Relaxed structures: ZrCoGe

Films of ZrCoGe with (001) faces were cut to different thicknesses. Each has the bulk's composition, and bare surfaces. The in-plane lattice was held at the bulk's, and all atoms relaxed.

The (001) surface of ZrCoGe (Pnma), 3.6 Å film, relaxed in r2SCAN:
6
Lattice="6.5431 0 0 0 3.9227 0 0 0 15.8434" pbc="T T F"
Zr 6.402 0.981 6.8
Ge 1.988 2.942 6.941
Co 4.344 2.942 7.709
Co 2.199 0.981 8.135
Ge 4.555 0.981 8.903
Zr 0.142 2.942 9.043

The (001) surface of ZrCoGe (Pnma), 3.6 Å film, relaxed in PBEsol:
6
Lattice="6.4849 0 0 0 3.8976 0 0 0 15.8434" pbc="T T F"
Zr 6.267 0.974 6.817
Ge 1.984 2.923 6.903
Co 4.314 2.923 7.711
Co 2.171 0.974 8.132
Ge 4.501 0.974 8.94
Zr 0.217 2.923 9.027

The (001) surface of ZrCoGe (Pnma), 7.1 Å film, relaxed in r2SCAN:
12
Lattice="6.5431 0 0 0 3.9227 0 0 0 19.4121" pbc="T T F"
Zr 6.539 0.981 6.756
Ge 1.944 2.942 7.114
Co 4.315 2.942 7.573
Co 2.226 0.981 8.391
Ge 4.623 0.981 8.735
Zr 6.525 2.942 9.229
Zr 3.254 2.942 10.184
Ge 1.351 0.981 10.677
Co 5.498 0.981 11.021
Co 1.043 2.942 11.839
Ge 5.216 2.942 12.298
Zr 3.268 0.981 12.656

The (001) surface of ZrCoGe (Pnma), 7.1 Å film, relaxed in PBEsol:
12
Lattice="6.4849 0 0 0 3.8976 0 0 0 19.4121" pbc="T T F"
Zr 6.415 0.974 6.756
Ge 1.955 2.923 7.121
Co 4.347 2.923 7.522
Co 2.18 0.974 8.411
Ge 4.561 0.974 8.75
Zr 6.481 2.923 9.207
Zr 3.239 2.923 10.205
Ge 1.318 0.974 10.662
Co 5.422 0.974 11.002
Co 1.105 2.923 11.89
Ge 5.197 2.923 12.291
Zr 3.173 0.974 12.656

The (001) surface of ZrCoGe (Pnma), 14.3 Å film, relaxed in r2SCAN:
24
Lattice="6.5431 0 0 0 3.9227 0 0 0 26.5495" pbc="T T F"
Zr 0.057 0.981 6.769
Ge 1.972 2.942 7.126
Co 4.336 2.942 7.562
Co 2.244 0.981 8.404
Ge 4.667 0.981 8.721
Zr 0.011 2.942 9.256
Zr 3.255 2.942 10.081
Ge 1.418 0.981 10.743
Co 5.59 0.981 11.003
Co 0.899 2.942 11.972
Ge 5.054 2.942 12.231
Zr 3.212 0.981 12.917
Zr 6.483 0.981 13.632
Ge 1.782 2.942 14.318
Co 4.17 2.942 14.578
Co 2.319 0.981 15.547
Ge 4.69 0.981 15.806
Zr 6.527 2.942 16.469
Zr 3.283 2.942 17.294
Ge 1.395 0.981 17.829
Co 5.516 0.981 18.146
Co 1.065 2.942 18.988
Ge 5.244 2.942 19.424
Zr 3.328 0.981 19.78

The (001) surface of ZrCoGe (Pnma), 14.3 Å film, relaxed in PBEsol:
24
Lattice="6.4849 0 0 0 3.8976 0 0 0 26.5495" pbc="T T F"
Zr 0.013 0.974 6.798
Ge 1.964 2.923 7.145
Co 4.328 2.923 7.565
Co 2.219 0.974 8.424
Ge 4.618 0.974 8.759
Zr 0.023 2.923 9.262
Zr 3.234 2.923 10.111
Ge 1.402 0.974 10.744
Co 5.528 0.974 11.017
Co 0.906 2.923 11.977
Ge 5.013 2.923 12.249
Zr 3.176 0.974 12.9
Zr 6.418 0.974 13.649
Ge 1.771 2.923 14.301
Co 4.148 2.923 14.573
Co 2.286 0.974 15.533
Ge 4.644 0.974 15.806
Zr 6.476 2.923 16.438
Zr 3.265 2.923 17.287
Ge 1.375 0.974 17.79
Co 5.462 0.974 18.125
Co 1.086 2.923 18.984
Ge 5.207 2.923 19.405
Zr 3.256 0.974 19.751
